Relaxed structures: SbSBr

Hydrostatic pressure was applied to SbSBr. The atoms and the lattice relaxed at each pressure.

SbSBr (C2/m), relaxed in HSE06+D3 (VASP):
{"group": "C2/m", "cell": {"a": 12.455, "b": 3.931, "c": 8.776, "beta": 128.72}, "sites": [["Br", "4i", 0.0722, 0.5, 0.8549], ["S", "4i", 0.176, 0, 0.5756], ["Sb", "4i", 0.1404, 0, 0.2667]]}

SbSBr (C2/m), relaxed in PBEsol+D3(BJ) (VASP):
{"group": "C2/m", "cell": {"a": 11.54, "b": 3.855, "c": 8.109, "beta": 126.07}, "sites": [["Br", "4i", 0.0838, 0.5, 0.8607], ["S", "4i", 0.1648, 0, 0.5776], ["Sb", "4i", 0.146, 0, 0.2538]]}

SbSBr (C2/m), relaxed in vdW-DF2 (VASP):
{"group": "C2/m", "cell": {"a": 12.379, "b": 4.109, "c": 8.962, "beta": 125.7}, "sites": [["Br", "4i", 0.0765, 0.5, 0.8561], ["S", "4i", 0.1707, 0, 0.5768], ["Sb", "4i", 0.1463, 0, 0.273]]}

SbSBr (C2/m), relaxed in r2SCAN+rVV10 (our DFT code):
{"group": "C2/m", "cell": {"a": 12.068, "b": 3.941, "c": 8.572, "beta": 127.13}, "sites": [["Br", "4i", 0.077, 0.5, 0.8549], ["S", "4i", 0.1714, 0, 0.5763], ["Sb", "4i", 0.1432, 0, 0.2647]]}

SbSBr (C2/m), relaxed in LDA (CP2K):
{"group": "C2/m", "cell": {"a": 11.631, "b": 3.894, "c": 8.24, "beta": 125.74}, "sites": [["Br", "4i", 0.0826, 0.5, 0.86], ["S", "4i", 0.1648, 0, 0.5769], ["Sb", "4i", 0.1478, 0, 0.2593]]}

SbSBr (C2/m), at 2 GPa, relaxed in HSE06+D3 (VASP):
{"group": "C2/m", "cell": {"a": 11.733, "b": 3.878, "c": 8.308, "beta": 126.84}, "sites": [["Br", "4i", 0.0802, 0.5, 0.8571], ["S", "4i", 0.1695, 0, 0.5768], ["Sb", "4i", 0.1433, 0, 0.2593]]}

SbSBr (C2/m), at 2 GPa, relaxed in rVV10 (our DFT code):
{"group": "C2/m", "cell": {"a": 11.655, "b": 3.943, "c": 8.29, "beta": 125.0}, "sites": [["Br", "4i", 0.0846, 0.5, 0.8607], ["S", "4i", 0.1641, 0, 0.577], ["Sb", "4i", 0.1493, 0, 0.259]]}

SbSBr (C2/m), at 2 GPa, relaxed in r2SCAN+D3(BJ) (our DFT code):
{"group": "C2/m", "cell": {"a": 11.643, "b": 3.894, "c": 8.283, "beta": 126.18}, "sites": [["Br", "4i", 0.0818, 0.5, 0.8565], ["S", "4i", 0.1678, 0, 0.5771], ["Sb", "4i", 0.1447, 0, 0.2598]]}

SbSBr (C2/m), at 2 GPa, relaxed in PBEsol+D3(BJ) (VASP):
{"group": "C2/m", "cell": {"a": 11.258, "b": 3.815, "c": 7.915, "beta": 125.38}, "sites": [["Br", "4i", 0.0865, 0.5, 0.8604], ["S", "4i", 0.1614, 0, 0.5767], ["Sb", "4i", 0.1483, 0, 0.2498]]}

SbSBr (C2/m), at 2 GPa, relaxed in vdW-DF2 (VASP):
{"group": "C2/m", "cell": {"a": 11.923, "b": 4.037, "c": 8.575, "beta": 124.69}, "sites": [["Br", "4i", 0.0824, 0.5, 0.8596], ["S", "4i", 0.166, 0, 0.5769], ["Sb", "4i", 0.1494, 0, 0.2651]]}

SbSBr (C2/m), at 2 GPa, relaxed in r2SCAN+rVV10 (our DFT code):
{"group": "C2/m", "cell": {"a": 11.65, "b": 3.894, "c": 8.278, "beta": 126.19}, "sites": [["Br", "4i", 0.0821, 0.5, 0.8567], ["S", "4i", 0.1676, 0, 0.5771], ["Sb", "4i", 0.1449, 0, 0.2594]]}

SbSBr (C2/m), at 2 GPa, relaxed in LDA (CP2K):
{"group": "C2/m", "cell": {"a": 11.331, "b": 3.851, "c": 8.028, "beta": 125.05}, "sites": [["Br", "4i", 0.0861, 0.5, 0.8604], ["S", "4i", 0.1613, 0, 0.5766], ["Sb", "4i", 0.1499, 0, 0.2551]]}

SbSBr (C2/m), at 4 GPa, relaxed in HSE06+D3 (VASP):
{"group": "C2/m", "cell": {"a": 11.407, "b": 3.84, "c": 8.074, "beta": 126.02}, "sites": [["Br", "4i", 0.0836, 0.5, 0.858], ["S", "4i", 0.166, 0, 0.5766], ["Sb", "4i", 0.1457, 0, 0.2548]]}

SbSBr (C2/m), at 4 GPa, relaxed in rVV10 (our DFT code):
{"group": "C2/m", "cell": {"a": 11.447, "b": 3.9, "c": 8.118, "beta": 124.64}, "sites": [["Br", "4i", 0.0866, 0.5, 0.8609], ["S", "4i", 0.1615, 0, 0.5761], ["Sb", "4i", 0.1512, 0, 0.255]]}

SbSBr (C2/m), at 4 GPa, relaxed in r2SCAN+D3(BJ) (our DFT code):
{"group": "C2/m", "cell": {"a": 11.402, "b": 3.855, "c": 8.098, "beta": 125.74}, "sites": [["Br", "4i", 0.0846, 0.5, 0.8573], ["S", "4i", 0.1653, 0, 0.5771], ["Sb", "4i", 0.1461, 0, 0.2558]]}

SbSBr (C2/m), at 4 GPa, relaxed in PBEsol+D3(BJ) (VASP):
{"group": "C2/m", "cell": {"a": 11.085, "b": 3.781, "c": 7.787, "beta": 125.08}, "sites": [["Br", "4i", 0.0881, 0.5, 0.8598], ["S", "4i", 0.1592, 0, 0.5758], ["Sb", "4i", 0.1498, 0, 0.2468]]}

SbSBr (C2/m), at 4 GPa, relaxed in vdW-DF2 (VASP):
{"group": "C2/m", "cell": {"a": 11.68, "b": 3.983, "c": 8.351, "beta": 124.22}, "sites": [["Br", "4i", 0.0849, 0.5, 0.8606], ["S", "4i", 0.163, 0, 0.5761], ["Sb", "4i", 0.1518, 0, 0.2601]]}

SbSBr (C2/m), at 4 GPa, relaxed in r2SCAN+rVV10 (our DFT code):
{"group": "C2/m", "cell": {"a": 11.414, "b": 3.855, "c": 8.098, "beta": 125.74}, "sites": [["Br", "4i", 0.0848, 0.5, 0.8575], ["S", "4i", 0.1651, 0, 0.577], ["Sb", "4i", 0.1463, 0, 0.2556]]}

SbSBr (C2/m), at 4 GPa, relaxed in LDA (CP2K):
{"group": "C2/m", "cell": {"a": 11.155, "b": 3.814, "c": 7.889, "beta": 124.77}, "sites": [["Br", "4i", 0.088, 0.5, 0.8603], ["S", "4i", 0.1591, 0, 0.576], ["Sb", "4i", 0.1512, 0, 0.2519]]}

SbSBr (C2/m), at 8 GPa, relaxed in HSE06+D3 (VASP):
{"group": "C2/m", "cell": {"a": 11.042, "b": 3.779, "c": 7.797, "beta": 125.24}, "sites": [["Br", "4i", 0.087, 0.5, 0.8581], ["S", "4i", 0.1617, 0, 0.5754], ["Sb", "4i", 0.149, 0, 0.2487]]}

SbSBr (C2/m), at 8 GPa, relaxed in rVV10 (our DFT code):
{"group": "C2/m", "cell": {"a": 11.193, "b": 3.83, "c": 7.891, "beta": 124.43}, "sites": [["Br", "4i", 0.0888, 0.5, 0.8599], ["S", "4i", 0.1581, 0, 0.5743], ["Sb", "4i", 0.1534, 0, 0.2492]]}

SbSBr (C2/m), at 8 GPa, relaxed in r2SCAN+D3(BJ) (our DFT code):
{"group": "C2/m", "cell": {"a": 11.102, "b": 3.792, "c": 7.856, "beta": 125.3}, "sites": [["Br", "4i", 0.0876, 0.5, 0.8576], ["S", "4i", 0.1618, 0, 0.5762], ["Sb", "4i", 0.1482, 0, 0.2502]]}

SbSBr (C2/m), at 8 GPa, relaxed in PBEsol+D3(BJ) (VASP):
{"group": "C2/m", "cell": {"a": 10.866, "b": 3.719, "c": 7.61, "beta": 124.84}, "sites": [["Br", "4i", 0.0899, 0.5, 0.8586], ["S", "4i", 0.156, 0, 0.574], ["Sb", "4i", 0.1516, 0, 0.2424]]}

SbSBr (C2/m), at 8 GPa, relaxed in vdW-DF2 (VASP):
{"group": "C2/m", "cell": {"a": 11.389, "b": 3.9, "c": 8.073, "beta": 123.93}, "sites": [["Br", "4i", 0.0875, 0.5, 0.8605], ["S", "4i", 0.159, 0, 0.5741], ["Sb", "4i", 0.1548, 0, 0.2531]]}

SbSBr (C2/m), at 8 GPa, relaxed in r2SCAN+rVV10 (our DFT code):
{"group": "C2/m", "cell": {"a": 11.118, "b": 3.793, "c": 7.861, "beta": 125.31}, "sites": [["Br", "4i", 0.0877, 0.5, 0.8577], ["S", "4i", 0.1616, 0, 0.5761], ["Sb", "4i", 0.1483, 0, 0.2501]]}

SbSBr (C2/m), at 8 GPa, relaxed in LDA (CP2K):
{"group": "C2/m", "cell": {"a": 10.934, "b": 3.752, "c": 7.702, "beta": 124.62}, "sites": [["Br", "4i", 0.0901, 0.5, 0.8594], ["S", "4i", 0.1561, 0, 0.5749], ["Sb", "4i", 0.1525, 0, 0.2474]]}
